Relaxed structures: MoCo3Si4

In MoCo3Si4, a fraction x of the Si atoms was replaced by Ge. Every composition used one cell of 8 atoms with 4 of these sites, and the atoms and the lattice relaxed.

MoCo3Si3Ge (P1), relaxed in PBEsol (VASP):
8
Lattice="0.0137 -2.6834 3.7278 -3.2198 -2.6508 -1.8523 3.2454 -2.6824 -1.8513" pbc="T T T"
Co -0.695 -4.997 -1.374
Ge 0.974 -3.117 -1.245
Si -1.537 -3.128 -0.196
Si 0.039 -6.675 -0.006
Mo 0.013 -1.081 0.017
Co 1.624 -5.008 0.104
Co -0.868 -4.961 1.308
Si 0.606 -3.1 1.489

MoCo3Si2Ge2 (P1), relaxed in PBEsol (VASP):
8
Lattice="0.0127 -2.7267 3.7374 -3.2361 -2.7007 -1.8611 3.2646 -2.7339 -1.8628" pbc="T T T"
Co -0.73 -5.071 -1.373
Ge 0.987 -3.18 -1.232
Si -1.521 -3.188 -0.219
Ge 0.034 -6.81 -0.007
Mo 0.015 -1.112 0.015
Co 1.641 -5.093 0.063
Co -0.847 -5.032 1.327
Si 0.586 -3.158 1.481

MoCo3SiGe3 (P1), relaxed in PBEsol (VASP):
8
Lattice="-0.0144 -2.7198 3.7959 -3.2786 -2.7418 -1.9014 3.2608 -2.716 -1.9077" pbc="T T T"
Co -0.758 -5.081 -1.468
Si 0.991 -3.178 -1.257
Ge -1.608 -3.173 -0.241
Ge -0.027 -6.813 0.004
Mo -0.014 -1.107 -0.014
Co 1.565 -5.059 0.058
Co -0.856 -5.114 1.387
Ge 0.579 -3.186 1.478

MoCo3Ge4 (R3), spin-polarized, relaxed in r2SCAN (VASP):
{"group": "R3", "cell": {"a": 6.692, "c": 8.245}, "sites": [["Co", "9b", 0.0917, 0.6793, 0.0437], ["Ge", "3a", 0, 0, 0.1664], ["Ge", "9b", 0.041, 0.2657, 0.6124], ["Mo", "3a", 0, 0, 0.8652]]}
